Relaxed structures: GaS

Films of GaS were cut with (001), (010) or (100) faces. Each has the bulk's composition, and bare surfaces. The in-plane lattice was held at the bulk's, and all atoms relaxed.

The (001) surface of GaS (Pnnm), 10.9 Å film, relaxed in r2SCAN:
24
Lattice="5.4754 0 0 0 9.1348 0 0 0 22.0809" pbc="T T F"
S 4.313 2.9 6.231
S 1.162 6.235 6.231
Ga 0.052 1.22 6.866
Ga 5.424 7.915 6.866
Ga 3.22 3.437 8.162
Ga 2.255 5.698 8.162
S 1.776 1.545 8.342
S 3.699 7.59 8.342
S 4.54 3.039 10.065
S 0.935 6.096 10.065
Ga 0.435 1.149 10.21
Ga 5.041 7.986 10.21
Ga 3.173 3.419 11.871
Ga 2.303 5.716 11.871
S 1.802 1.529 12.016
S 3.673 7.606 12.016
S 4.514 3.023 13.739
S 0.961 6.112 13.739
Ga 0.483 1.131 13.919
Ga 4.993 8.004 13.919
Ga 2.79 3.347 15.215
Ga 2.686 5.787 15.215
S 1.575 1.667 15.85
S 3.9 7.468 15.85

The (001) surface of GaS (Pnnm), 10.9 Å film, relaxed in PBEsol:
24
Lattice="5.2138 0 0 0 9.2878 0 0 0 22.0809" pbc="T T F"
S 4.206 2.978 6.24
S 1.008 6.31 6.24
Ga 0.081 1.223 6.92
Ga 5.132 8.065 6.92
Ga 3.111 3.518 8.172
Ga 2.102 5.769 8.172
S 1.828 1.541 8.367
S 3.386 7.746 8.367
S 4.454 3.128 10.067
S 0.76 6.159 10.067
Ga 0.455 1.145 10.219
Ga 4.759 8.143 10.219
Ga 3.062 3.499 11.862
Ga 2.152 5.789 11.862
S 1.847 1.515 12.014
S 3.367 7.772 12.014
S 4.434 3.103 13.714
S 0.779 6.185 13.714
Ga 0.505 1.126 13.909
Ga 4.709 8.162 13.909
Ga 2.688 3.421 15.161
Ga 2.526 5.867 15.161
S 1.599 1.666 15.841
S 3.614 7.621 15.841

The (010) surface of GaS (Pnnm), 9.3 Å film, relaxed in r2SCAN:
8
Lattice="3.6532 0 0 0 5.4754 0 0 0 19.9908" pbc="T T F"
Ga 0 5.012 6.636
S 1.827 3.547 6.906
S 0 0.868 8.584
Ga 1.827 2.269 8.858
Ga 1.827 3.206 11.133
S 0 4.607 11.407
S 1.827 1.929 13.085
Ga 0 0.464 13.355

The (010) surface of GaS (Pnnm), 9.3 Å film, relaxed in PBEsol:
8
Lattice="3.6323 0 0 0 5.2138 0 0 0 19.9908" pbc="T T F"
Ga 0 4.654 6.599
S 1.816 3.121 6.816
S 0 0.585 8.661
Ga 1.816 2.061 8.882
Ga 1.816 3.153 11.109
S 0 4.629 11.33
S 1.816 2.093 13.175
Ga 0 0.56 13.392

The (100) surface of GaS (Pnnm), 10.4 Å film, relaxed in r2SCAN:
16
Lattice="9.1348 0 0 0 3.6532 0 0 0 22.5476" pbc="T T F"
S 6.664 0 7.25
S 3.387 1.827 7.421
Ga 2.146 0 8.241
Ga 5.578 1.827 8.344
Ga 8.763 0 8.389
S 8.657 1.827 9.814
S 2.942 0 10.524
Ga 6.444 1.827 10.626
Ga 2.69 1.827 11.921
S 6.193 0 12.024
S 0.478 1.827 12.734
Ga 0.372 0 14.158
Ga 3.557 1.827 14.203
Ga 6.988 0 14.307
S 5.748 1.827 15.126
S 2.471 0 15.297

The (100) surface of GaS (Pnnm), 10.4 Å film, relaxed in PBEsol:
16
Lattice="9.2878 0 0 0 3.6323 0 0 0 22.5476" pbc="T T F"
S 6.769 0 7.266
S 3.441 1.816 7.461
Ga 2.166 0 8.278
Ga 8.89 0 8.409
Ga 5.662 1.816 8.358
S 8.789 1.816 9.849
S 3.023 0 10.524
Ga 6.557 1.816 10.626
Ga 2.73 1.816 11.922
S 6.265 0 12.024
S 0.498 1.816 12.699
Ga 0.398 0 14.139
Ga 3.626 1.816 14.19
Ga 7.122 0 14.269
S 5.847 1.816 15.087
S 2.518 0 15.282
